Relaxed structures from a DFT study of 3C-SiC (F-43m) with Al on 6.25% of the Si sites (3.0×10²¹ cm⁻³); periodic array of neutral dopants, at the undoped r2SCAN lattice

They can include metastable forms, forms that only their symmetry keeps from distorting, and reference structures, such as a clean host or a free molecule. Many lattices were held, and may come from another functional.

A doped cell (AlSi15C16), relaxed in r2SCAN on the undoped crystal's lattice:
{"group": "I-43m", "cell": {"a": 8.713}, "sites": [["Al", "2a", 0, 0, 0], ["C", "8c", 0.1309, 0.1309, 0.1309], ["C", "24g", 0.124, 0.124, 0.6252], ["Si", "6b", 0, 0, 0.5], ["Si", "24g", 0.001, 0.2502, 0.2502]]}
